Orthorhombic MoCu2Ru2Ni3 from first principles

MoCu2Ru2Ni3 was derived from MoRu4Ni3 (Pmm2; itself made from Ru by substitution) by replacing 50% of the Ru by Cu in an ordered pattern.

We optimised the atoms and lattice with plane-wave r2SCAN in our DFT code, keeping the symmetry. For comparison we relaxed it with the hybrid HSE06 (our DFT code), PBEsol (our DFT code) and the machine-learned potential PET-OMat-S.

Computing times, on virtual CPUs of a shared AMD EPYC server
Method | k-points | One run
r2SCAN (our DFT code) | 13×4×8 | 2.1 min on 1 CPU
PBEsol (our DFT code) | 13×4×8 | 82 s on 1 CPU
r2SCAN+rVV10 (our DFT code) | 13×4×8 | 1.9 min on 1 CPU
HSE06 (our DFT code) | 11×3×7 | 93 s on 4 CPUs
PET-OMat-S | n/a | under 1 s on 1 CPU
One run is the wall time to compute the 8-atom cell from scratch, at fixed geometry with those k-points, plus any analysis of its bands, orbitals and charges, which differs between methods.

The properties listed below are for a state with no moment on Ni. HSE06 tends to make a metal's bands too wide and its moments too large, so a GGA is often nearer to measurement. The density of states is a broadened average over interpolated bands, and can be 20% or more from the value at the Fermi level itself.

The crystal is orthorhombic (Pmm2). Its primitive cell in POSCAR format:
MoCu2Ru2Ni3
1.0
2.5766 0 0
0 8.3141 0
0 0 4.5836
Ni Mo Cu Ru
3 1 2 2
Direct
0 0.2504 0.8259
0 0.7496 0.8259
0 0 0.1625
0 0.5 0.1586
0.5 0 0.6901
0.5 0.5 0.6668
0.5 0.2438 0.3351
0.5 0.7562 0.3351

Property | r2SCAN | HSE06 | PBEsol | PET-OMat-S
Formation energy (eV/atom) | 0.182 | 0.273 | 0.151 | 0.143
Volume per atom (Å³) | 12.27 | 12.26 | 12.12 | 12.55
Bulk modulus (GPa) | 233 | 222 | 241 | 205
Density of states within 0.4 eV of E_F (states/eV per atom) | 1.06 | 0.68 | 1.12 | n/a
Shear modulus (GPa) | 72 | n/a | 79 | 66
Debye temperature from elasticity (K) | 387 | n/a | 403 | 371

It has no band gap in r2SCAN, and the states at the Fermi level are mainly Ni d and Ru d. It has none in HSE06 either. VdW-DF2 in the program VASP disagrees on the volume per atom, giving 13.70 Å³.

At 0 K, PBEsol finds no imaginary vibration at the zone centre. In r2SCAN it is unstable against its elements.